Monoclinic Sn3Si11C2 from first principles

Sn3Si11C2 was modelled from Ge3Si11C2 (Cm; itself made from Si by substitution) by replacing Ge by Sn.

GPAW relaxed the cell in PBEsol, with GPAW's PBE PAW data sets, plane waves to 550 eV, Gaussian smearing of 0.1 eV. A copy was also relaxed with the machine-learned potential MACE-MPA-0.

Computing times, on virtual CPUs of a shared server
Method | k-points | One run
PBEsol (GPAW) | 8×5×8 | 8.7 min on 8 CPUs
MACE-MPA-0 | n/a | under 1 s on 1 CPU
One run is the wall time to compute the 16-atom cell from scratch, at fixed geometry with those k-points, plus any analysis of its bands, orbitals and charges, which differs between methods.

The density of states is a broadened average over interpolated bands, and can be 20% or more from the value at the Fermi level itself. The formation energy's elemental references include diamond-cubic C.

The crystal is monoclinic, Cm (No. 8), with a = 26.088 Å, b = 3.690 Å, c = 6.642 Å, β = 104.7°. Its sites are C 2a (0.8905, 0, 0.217), 2a (0.6422, 0, 0.960); Si 2a (0.9679, 0, 0.287), 2a (0.3637, 0, 0.066), 2a (0.2662, 0, 0.962), 2a (0.4775, 0, 0.826), 2a (0.8686, 0, 0.479), 2a (0.3866, 0, 0.712), 2a (0.2398, 0, 0.607), 2a (0.1491, 0, 0.515), 2a (0.5069, 0, 0.176), 2a (0.7187, 0, 0.036), 2a (0.1218, 0, 0.824); Sn 2a (0.7692, 0, 0.410), 2a (0.6106, 0, 0.252), 2a (0.0207, 0, 0.671).

Method | Formation energy (eV/atom) | Volume per atom (Å³) | Bulk modulus (GPa) | Density of states within 0.4 eV of E_F (states/eV per atom)
PBEsol | 0.331 | 19.33 | n/a | 0.20
MACE-MPA-0 | 0.287 | 19.74 | 66 | n/a

It has no band gap in PBEsol.

At 0 K, MACE-MPA-0 finds no imaginary vibration in a supercell of 64 atoms. In PBEsol it is unstable against its elements.